Trigonal TiNb2Au9 from first principles

TiNb2Au9 was derived from VRh3 (Pm-3m) by replacing Rh by Au, then replacing 66.7% of the V by Nb in an ordered pattern, then replacing V by Ti.

How was it computed?
The geometry is from r2SCAN (our DFT code, 500 eV cutoff) under symmetry constraints. Single-point runs followed with PBEsol+SOC (VASP). Values from PBEsol (our DFT code) follow a separate relaxation.

Computing times, on virtual CPUs of a shared Intel Xeon server
Method | k-points | One run
r2SCAN (our DFT code) | 6×6×5 | 3.7 min on 2 CPUs
PBEsol (our DFT code) | 6×6×5 | 2.1 min on 1 CPU
PBEsol+SOC (VASP) | 6×6×5 | not given
TM (VASP) | 6×6×5 | not given
r2SCAN+D3(BJ)-ATM (our DFT code) | 6×6×5 | 2.6 min on 2 CPUs
One run is the wall time to compute the 12-atom cell from scratch, at fixed geometry with those k-points, plus any analysis of its bands, orbitals and charges, which differs between methods.

r2SCAN tends to overstate a metal's moments. The spins were started parallel, and another order may lie lower. A review of the runs doubts the spin moment per atom and formation energy from PBEsol+SOC (VASP) and TM (VASP), as a missing or small moment may come from starting with too little spin, or none.

Where are the atoms?
The crystal is trigonal (P-3m1). Its primitive cell in extended XYZ format, in Å:
12
Lattice="0 -4.1563 -4.1563 -4.1563 4.1563 0 4.1446 4.1446 -4.1446" pbc="T T T"
Nb 4.128 4.128 -4.128
Nb 0.009 4.166 -4.166
Ti -0.004 -0.004 -4.152
Au 0.006 -2.062 -2.094
Au -0.014 2.054 -6.21
Au -0.004 2.074 -2.074
Au -2.062 0.006 -2.094
Au 2.054 -0.014 -6.21
Au -2.082 4.152 -2.074
Au -2.082 2.074 -4.152
Au -2.062 -2.062 -4.162
Au 2.054 2.054 -4.142

What does the calculation predict?
Property | Method and value
Formation energy (eV/atom) | r2SCAN gives 0.068, PBEsol gives 0.091
Spin moment per atom (μB) | r2SCAN gives 0.63, PBEsol gives 0.51, PBEsol+SOC gives 0.00
Volume per atom (Å³) | r2SCAN gives 17.90, PBEsol gives 17.34
Bulk modulus (GPa) | PBEsol gives 165

It has no band gap in r2SCAN, and the states at the Fermi level are mainly Nb d, Ti d and Au d. In VASP, PBEsol converged to another spin state.

What is known of its stability?
At 0 K, r2SCAN finds no imaginary vibration at the zone centre, though the machine-learned potential MACE-MPA-0 finds a vibration that is very soft or unstable. In r2SCAN it is unstable against its elements.